Relaxed structures: CuIn2

In CuIn2, every Cu atom was replaced by Ag or Au. Each began in the structure of CuIn2, and the atoms and the lattice relaxed within its symmetry.

AgIn2 (C2/m), relaxed in PBEsol (GPAW):
{"group": "C2/m", "cell": {"a": 5.655, "b": 3.38, "c": 6.774, "beta": 90.2}, "sites": [["Ag", "2a", 0, 0, 0], ["In", "4i", 0.1626, 0.5, 0.6843]]}

AuIn2 (P-3m1), relaxed in PBEsol (GPAW):
{"group": "P-3m1", "cell": {"a": 3.502, "c": 6.321}, "sites": [["Au", "1a", 0, 0, 0], ["In", "2d", "1/3", "2/3", 0.6903]]}

AuIn2 (C2/m), held on the lattice of CuIn2, relaxed in PBEsol (GPAW):
{"group": "C2/m", "cell": {"a": 5.783, "b": 3.235, "c": 6.36, "beta": 90.42}, "sites": [["Au", "2a", 0, 0, 0], ["In", "4i", 0.1707, 0.5, 0.316]]}
